Relaxed structures: AlB3N4

In AlB3N4, every B atom was replaced by P, Ga or In. Each began in the structure of AlB3N4, and the atoms and the lattice relaxed within its symmetry.

AlB3N4 (P-43m), relaxed in AM05+SOC (VASP):
{"group": "P-43m", "cell": {"a": 3.818}, "sites": [["Al", "1b", 0.5, 0.5, 0.5], ["B", "3d", 0, 0, 0.5], ["N", "4e", 0.2312, 0.2312, 0.7688]]}

AlB3N4 (P-43m), relaxed in vdW-DF (SIESTA):
{"group": "P-43m", "cell": {"a": 3.87}, "sites": [["Al", "1b", 0.5, 0.5, 0.5], ["B", "3d", 0, 0, 0.5], ["N", "4e", 0.2324, 0.2324, 0.7676]]}

AlP3N4 (P-43m), unstable to distortion according to a learned potential, relaxed in vdW-DF (SIESTA):
{"group": "P-43m", "cell": {"a": 4.696}, "sites": [["Al", "1b", 0.5, 0.5, 0.5], ["N", "4e", 0.2494, 0.2494, 0.7506], ["P", "3d", 0, 0, 0.5]]}

AlGa3N4 (P-43m), relaxed in vdW-DF (SIESTA):
{"group": "P-43m", "cell": {"a": 4.566}, "sites": [["Al", "1b", 0.5, 0.5, 0.5], ["Ga", "3d", 0, 0, 0.5], ["N", "4e", 0.257, 0.257, 0.743]]}

AlIn3N4 (P-43m), relaxed in AM05+SOC (VASP):
{"group": "P-43m", "cell": {"a": 4.829}, "sites": [["Al", "1b", 0.5, 0.5, 0.5], ["In", "3d", 0, 0, 0.5], ["N", "4e", 0.2704, 0.2704, 0.7296]]}

AlIn3N4 (P-43m), relaxed in vdW-DF (SIESTA):
{"group": "P-43m", "cell": {"a": 4.959}, "sites": [["Al", "1b", 0.5, 0.5, 0.5], ["In", "3d", 0, 0, 0.5], ["N", "4e", 0.2724, 0.2724, 0.7276]]}
